Relaxed structures: Ti3Ag

Films of Ti3Ag with (0001) faces were cut to different thicknesses. Each has the bulk's composition, and bare surfaces. The in-plane lattice was held at the bulk's, and all atoms relaxed.

The (0001) surface of Ti3Ag (P63/mmc), 4.8 Å film, relaxed in PBEsol (Quantum ESPRESSO):
8
Lattice="5.6397 0 0 -2.8198 4.8841 0 0 0 15.4001" pbc="T T F"
Ag 1.41 0.814 6.509
Ti 4.23 0.833 6.603
Ti -0.017 3.246 6.603
Ti 2.837 3.246 6.603
Ti -0.017 1.638 8.797
Ti 2.837 1.638 8.797
Ti -1.41 4.051 8.797
Ag 1.41 4.07 8.891

The (0001) surface of Ti3Ag (P63/mmc), 7.2 Å film, relaxed in PBEsol (Quantum ESPRESSO):
12
Lattice="5.6397 0 0 -2.8198 4.8841 0 0 0 17.8002" pbc="T T F"
Ag 1.41 0.814 6.564
Ti 4.23 0.783 6.571
Ti 0.027 3.272 6.571
Ti 2.793 3.272 6.571
Ti -0.014 1.636 8.9
Ti 2.834 1.636 8.9
Ti -1.41 4.053 8.9
Ag 1.41 4.07 8.9
Ag 1.41 0.814 11.236
Ti 4.23 0.783 11.229
Ti 0.027 3.272 11.229
Ti 2.793 3.272 11.229

The (0001) surface of Ti3Ag (P63/mmc), 9.6 Å film, relaxed in PBEsol (Quantum ESPRESSO):
16
Lattice="5.6397 0 0 -2.8198 4.8841 0 0 0 20.2002" pbc="T T F"
Ag 1.41 0.814 6.546
Ti 4.23 0.787 6.579
Ti 0.023 3.269 6.579
Ti 2.797 3.269 6.579
Ti -0.002 1.629 8.869
Ti 2.821 1.629 8.869
Ti -1.41 4.068 8.869
Ag 1.41 4.07 8.947
Ag 1.41 0.814 11.253
Ti 4.23 0.816 11.331
Ti -0.002 3.255 11.331
Ti 2.821 3.255 11.331
Ti 0.023 1.615 13.622
Ti 2.797 1.615 13.622
Ti -1.41 4.097 13.622
Ag 1.41 4.07 13.654
